Relaxed structures: In3GaAs4

In In3GaAs4, one Ga atom in 4 was replaced by Al, Si or Pb. All runs used one cell of 32 atoms, in which the atoms and the lattice relaxed.

Al substituting for Ga in In3GaAs4 (R3m), 1 in 4, relaxed in r2SCAN (VASP):
{"group": "R3m", "cell": {"a": 8.495, "c": 41.637}, "sites": [["Al", "3a", 0, 0, 0.0624], ["As", "3a", 0, 0, 0.0036], ["As", "3a", 0, 0, 0.2513], ["As", "3a", 0, 0, 0.4991], ["As", "3a", 0, 0, 0.7466], ["As", "9b", 0, 0.5, 0.2513], ["As", "9b", 0.0007, 0.5003, 0.7465], ["As", "9b", 0.1667, 0.3334, 0.3367], ["As", "9b", 0.1667, 0.3334, 0.8325], ["Ga", "9b", 0.0002, 0.5001, 0.0623], ["In", "3a", 0, 0, 0.3146], ["In", "3a", 0, 0, 0.5625], ["In", "3a", 0, 0, 0.8103], ["In", "9b", 0.1667, 0.3334, 0.8958], ["In", "9b", 0.1667, 0.3335, 0.1435], ["In", "9b", 0.1668, 0.3337, 0.648]]}

Al substituting for Ga in In3GaAs4 (R3m), 1 in 4, relaxed in PBEsol (VASP):
{"group": "R3m", "cell": {"a": 8.47, "c": 41.521}, "sites": [["Al", "3a", 0, 0, 0.9374], ["As", "3a", 0, 0, 0.2534], ["As", "3a", 0, 0, 0.5008], ["As", "3a", 0, 0, 0.7487], ["As", "3a", 0, 0, 0.9965], ["As", "9b", 0, 0.5, 0.9966], ["As", "9b", 0, 0.5, 0.2535], ["As", "9b", 0, 0.5, 0.7487], ["As", "9b", 0.0001, 0.5, 0.5009], ["Ga", "9b", 0.1667, 0.3335, 0.2709], ["In", "3a", 0, 0, 0.1898], ["In", "3a", 0, 0, 0.4375], ["In", "3a", 0, 0, 0.6854], ["In", "9b", 0, 0.5, 0.4376], ["In", "9b", 0.0002, 0.5001, 0.1899], ["In", "9b", 0.0002, 0.5001, 0.6854]]}

Si substituting for Ga in In3GaAs4 (R3m), 1 in 4, relaxed in r2SCAN (VASP):
{"group": "R3m", "cell": {"a": 8.512, "c": 41.578}, "sites": [["As", "3a", 0, 0, 0.2535], ["As", "3a", 0, 0, 0.5019], ["As", "3a", 0, 0, 0.749], ["As", "3a", 0, 0, 0.9949], ["As", "9b", 0.0002, 0.5001, 0.7485], ["As", "9b", 0.167, 0.3339, 0.8341], ["As", "9b", 0.1672, 0.3344, 0.33], ["As", "9b", 0.1703, 0.3405, 0.5873], ["Ga", "9b", 0.0033, 0.5016, 0.9378], ["In", "3a", 0, 0, 0.1898], ["In", "3a", 0, 0, 0.4378], ["In", "3a", 0, 0, 0.6858], ["In", "9b", 0.167, 0.334, 0.7707], ["In", "9b", 0.1674, 0.3348, 0.0183], ["In", "9b", 0.168, 0.336, 0.5231], ["Si", "3a", 0, 0, 0.9374]]}

Si substituting for Ga in In3GaAs4 (R3m), 1 in 4, relaxed in PBEsol (VASP):
{"group": "R3m", "cell": {"a": 8.487, "c": 41.47}, "sites": [["As", "3a", 0, 0, 0.005], ["As", "3a", 0, 0, 0.2509], ["As", "3a", 0, 0, 0.4981], ["As", "3a", 0, 0, 0.7466], ["As", "9b", 0.0007, 0.5003, 0.4992], ["As", "9b", 0.0012, 0.5006, 0.0033], ["As", "9b", 0.0069, 0.5034, 0.7461], ["As", "9b", 0.1667, 0.3334, 0.5848], ["Ga", "9b", 0.1683, 0.3366, 0.3956], ["In", "3a", 0, 0, 0.3141], ["In", "3a", 0, 0, 0.5621], ["In", "3a", 0, 0, 0.8102], ["In", "9b", 0.0008, 0.5004, 0.5626], ["In", "9b", 0.0015, 0.5008, 0.315], ["In", "9b", 0.0028, 0.5014, 0.8102], ["Si", "3a", 0, 0, 0.0626]]}

Pb substituting for Ga in In3GaAs4 (R3m), 1 in 4, relaxed in r2SCAN (VASP):
{"group": "R3m", "cell": {"a": 8.585, "c": 41.808}, "sites": [["As", "3a", 0, 0, 0.001], ["As", "3a", 0, 0, 0.2539], ["As", "3a", 0, 0, 0.4992], ["As", "3a", 0, 0, 0.7492], ["As", "9b", 0.0002, 0.5001, 0.7493], ["As", "9b", 0.0301, 0.5151, 0.2517], ["As", "9b", 0.167, 0.334, 0.8345], ["As", "9b", 0.167, 0.3341, 0.3304], ["Ga", "9b", 0.001, 0.5005, 0.938], ["In", "3a", 0, 0, 0.1902], ["In", "3a", 0, 0, 0.4367], ["In", "3a", 0, 0, 0.6857], ["In", "9b", 0.0002, 0.5001, 0.4377], ["In", "9b", 0.0038, 0.5019, 0.1884], ["In", "9b", 0.1686, 0.3373, 0.0195], ["Pb", "3a", 0, 0, 0.9356]]}

Pb substituting for Ga in In3GaAs4 (R3m), 1 in 4, relaxed in PBEsol (VASP):
{"group": "R3m", "cell": {"a": 8.558, "c": 41.69}, "sites": [["As", "3a", 0, 0, 0.2508], ["As", "3a", 0, 0, 0.5007], ["As", "3a", 0, 0, 0.7461], ["As", "3a", 0, 0, 0.9991], ["As", "9b", 0.0009, 0.5005, 0.4988], ["As", "9b", 0.001, 0.5005, 0.0029], ["As", "9b", 0.1668, 0.3337, 0.584], ["As", "9b", 0.1816, 0.3633, 0.0816], ["Ga", "9b", 0.1676, 0.3352, 0.3953], ["In", "3a", 0, 0, 0.3142], ["In", "3a", 0, 0, 0.5633], ["In", "3a", 0, 0, 0.8098], ["In", "9b", 0.0041, 0.5021, 0.3138], ["In", "9b", 0.1667, 0.3335, 0.8957], ["In", "9b", 0.1684, 0.3368, 0.145], ["Pb", "3a", 0, 0, 0.0644]]}
